AuAgIn (P4/nmm)

The starting structure is a calculated one from the Alexandria database (agm003605881).

The geometry is from r2SCAN (our DFT code, 500 eV cutoff) under symmetry constraints. Values from PBEsol (our DFT code) follow a separate relaxation.

Computing times, on virtual CPUs of a shared AMD EPYC server
Method | k-points | One run
r2SCAN (our DFT code) | 10×10×4 | 41 s on 1 CPU
PBEsol (our DFT code) | 10×10×4 | 31 s on 1 CPU
r2SCAN+SOC (our DFT code) | 10×10×4 | 42 s on 2 CPUs
HSE06 (our DFT code) | 8×8×3 | 36 s on 4 CPUs
sX-LDA (VASP) | 8×8×4 | not given
One run is the wall time to compute the 6-atom cell from scratch, at fixed geometry with those k-points, plus any analysis of its bands, orbitals and charges, which differs between methods. sX-LDA (VASP) takes its exact exchange from every second k-point along each axis.

The plasma energy is the unscreened one, from the bands' slopes on the Fermi surface, which was sampled on a fine grid of its own, and not on the k-mesh. It is not the plasmon's energy, which is shifted by transitions between bands. Among metals that have been measured, Drude fits to optical data mostly come within 10% of such values for simple and noble metals. They are up to about 40% lower for transition metals and their compounds, and lower still for strongly correlated ones. The mean over directions is a root mean square. Spin-orbit coupling can matter with Au: in tests on metals with 5d elements, it lowered the plasma energy by 5% typically and 17% at most. The product ρλ of resistivity and mean free path follows from the Fermi surface alone, which was sampled on a fine grid of its own, and not on the k-mesh. It assumes one mean free path λ for all electrons, and gives neither ρ nor λ by itself. The smaller it is, the less resistivity a thin film's or wire's surfaces add. As a guide to real films it is rough: among metals that have been measured, fits to resistivity against thickness match it for some, and are larger for most, at times tenfold. The mean over directions is a harmonic one, and can be far from the value in any one direction: here the values in the basal plane and along c differ by a factor of up to 1.7. Spin-orbit coupling can matter with Au: in tests on W and Pt, it raised ρλ by 10 to 25%.

Property | Method and value
Formation energy (eV/atom) | r2SCAN gives −0.108, PBEsol gives −0.103
Volume per atom (Å³) | r2SCAN gives 19.28, PBEsol gives 18.62
Drude plasma energy (mean over directions), in eV | r2SCAN gives 8.18, PBEsol gives 7.91
Resistivity times mean free path, ρλ (mean over directions), in 10⁻¹⁶ Ω m² | r2SCAN gives 9.4, PBEsol gives 9.3

It has no band gap in r2SCAN. It has none in HSE06 or sX-LDA either.

At 0 K, PBEsol finds an imaginary vibration in a supercell of 192 atoms, which may only come from too few k-points.

The crystal is tetragonal (P4/nmm). Its primitive cell in POSCAR format:
AuAgIn
1.0
3.6363 0 0
0 3.6363 0
0 0 8.7479
Ag In Au
2 2 2
Direct
0.5 0 0.0762
0 0.5 0.9238
0.5 0 0.7444
0 0.5 0.2556
0.5 0 0.4106
0 0.5 0.5894